Relaxed structures: W2FeB2

In W2FeB2, every W atom was replaced by Co or Mo. Each began in the structure of W2FeB2, and the atoms and the lattice relaxed within its symmetry.

W2FeB2 (P4/mbm), spin-polarized, relaxed in OFR2 (VASP):
{"group": "P4/mbm", "cell": {"a": 5.733, "c": 3.153}, "sites": [["B", "4h", 0.1139, 0.3861, 0.5], ["Fe", "2b", 0, 0, 0.5], ["W", "4g", 0.1783, 0.6783, 0]]}

W2FeB2 (P4/mbm), spin-polarized, relaxed in LAK (VASP) (doubtful):
{"group": "P4/mbm", "cell": {"a": 5.825, "c": 3.181}, "sites": [["B", "4h", 0.1119, 0.3881, 0.5], ["Fe", "2b", 0, 0, 0.5], ["W", "4g", 0.1783, 0.6783, 0]]}

Co2FeB2 (P4/mbm), spin-polarized, unstable to distortion according to a learned potential, relaxed in OFR2 (VASP) (doubtful):
{"group": "P4/mbm", "cell": {"a": 5.335, "c": 2.917}, "sites": [["B", "4h", 0.1224, 0.3776, 0.5], ["Co", "4g", 0.1651, 0.6651, 0], ["Fe", "2b", 0, 0, 0.5]]}

Co2FeB2 (P4/mbm), spin-polarized, unstable to distortion according to a learned potential, relaxed in LAK (VASP) (doubtful):
{"group": "P4/mbm", "cell": {"a": 5.647, "c": 2.799}, "sites": [["B", "4h", 0.1178, 0.3822, 0.5], ["Co", "4g", 0.1666, 0.6666, 0], ["Fe", "2b", 0, 0, 0.5]]}

Co2FeB2 (P4/mbm), held on the lattice of W2FeB2, spin-polarized, relaxed in PBEsol (VASP) (doubtful):
{"group": "P4/mbm", "cell": {"a": 5.71, "c": 3.157}, "sites": [["B", "4h", 0.1154, 0.3846, 0.5], ["Co", "4g", 0.1571, 0.6571, 0], ["Fe", "2b", 0, 0, 0.5]]}
